Relaxed structures: KRbU2O6

A uniaxial stress strained KRbU2O6 along [111]. Positive strain is tensile. The atoms and the rest of the lattice relaxed, so that the only stress is the imposed one.

KRbU2O6 (Fm-3m), +1% uniaxial strain along [111], spin-polarized, relaxed in PBEsol (VASP):
{"group": "R-3m", "cell": {"a": 6.056, "c": 15.033}, "sites": [["K", "3b", 0, 0, 0.5], ["O", "9d", 0, 0.5, 0.5], ["O", "9e", 0, 0.5, 0], ["Rb", "3a", 0, 0, 0], ["U", "6c", 0, 0, 0.25]]}

KRbU2O6 (Fm-3m), +1% uniaxial strain along [111], spin-polarized, relaxed in LDA+U (our DFT code):
{"group": "R-3m", "cell": {"a": 6.037, "c": 14.988}, "sites": [["K", "3a", 0, 0, 0], ["O", "9d", 0, 0.5, 0.5], ["O", "9e", 0, 0.5, 0], ["Rb", "3b", 0, 0, 0.5], ["U", "6c", 0, 0, 0.25]]}

KRbU2O6 (Fm-3m), +2% uniaxial strain along [111], spin-polarized, relaxed in PBEsol (VASP):
{"group": "R-3m", "cell": {"a": 6.036, "c": 15.182}, "sites": [["K", "3a", 0, 0, 0], ["O", "9d", 0, 0.5, 0.5], ["O", "9e", 0, 0.5, 0], ["Rb", "3b", 0, 0, 0.5], ["U", "6c", 0, 0, 0.25]]}

KRbU2O6 (Fm-3m), +2% uniaxial strain along [111], spin-polarized, relaxed in LDA+U (our DFT code):
{"group": "R-3m", "cell": {"a": 6.016, "c": 15.137}, "sites": [["K", "3b", 0, 0, 0.5], ["O", "9d", 0, 0.5, 0.5], ["O", "9e", 0, 0.5, 0], ["Rb", "3a", 0, 0, 0], ["U", "6c", 0, 0, 0.25]]}

KRbU2O6 (Fm-3m), +3% uniaxial strain along [111], spin-polarized, relaxed in PBEsol (VASP):
{"group": "R-3m", "cell": {"a": 6.016, "c": 15.33}, "sites": [["K", "3a", 0, 0, 0], ["O", "9d", 0, 0.5, 0.5], ["O", "9e", 0, 0.5, 0], ["Rb", "3b", 0, 0, 0.5], ["U", "6c", 0, 0, 0.25]]}

KRbU2O6 (Fm-3m), +3% uniaxial strain along [111], spin-polarized, relaxed in LDA+U (our DFT code):
{"group": "R-3m", "cell": {"a": 5.995, "c": 15.285}, "sites": [["K", "3a", 0, 0, 0], ["O", "9d", 0, 0.5, 0.5], ["O", "9e", 0, 0.5, 0], ["Rb", "3b", 0, 0, 0.5], ["U", "6c", 0, 0, 0.25]]}

KRbU2O6 (Fm-3m), +3% uniaxial strain along [111], spin-polarized, relaxed in r2SCAN (VASP):
{"group": "R-3m", "cell": {"a": 6.043, "c": 15.398}, "sites": [["K", "3b", 0, 0, 0.5], ["O", "9d", 0, 0.5, 0.5], ["O", "9e", 0, 0.5, 0], ["Rb", "3a", 0, 0, 0], ["U", "6c", 0, 0, 0.25]]}

KRbU2O6 (Fm-3m), +3% uniaxial strain along [111], other dimensions held, spin-polarized, relaxed in PBEsol (VASP):
{"group": "R-3m", "cell": {"a": 6.076, "c": 15.33}, "sites": [["K", "3a", 0, 0, 0], ["O", "9d", 0, 0.5, 0.5], ["O", "9e", 0, 0.5, 0], ["Rb", "3b", 0, 0, 0.5], ["U", "6c", 0, 0, 0.25]]}

KRbU2O6 (Fm-3m), +3% uniaxial strain along [111], other dimensions held, spin-polarized, relaxed in LDA+U (our DFT code):
{"group": "R-3m", "cell": {"a": 6.058, "c": 15.285}, "sites": [["K", "3b", 0, 0, 0.5], ["O", "9d", 0, 0.5, 0.5], ["O", "9e", 0, 0.5, 0], ["Rb", "3a", 0, 0, 0], ["U", "6c", 0, 0, 0.25]]}
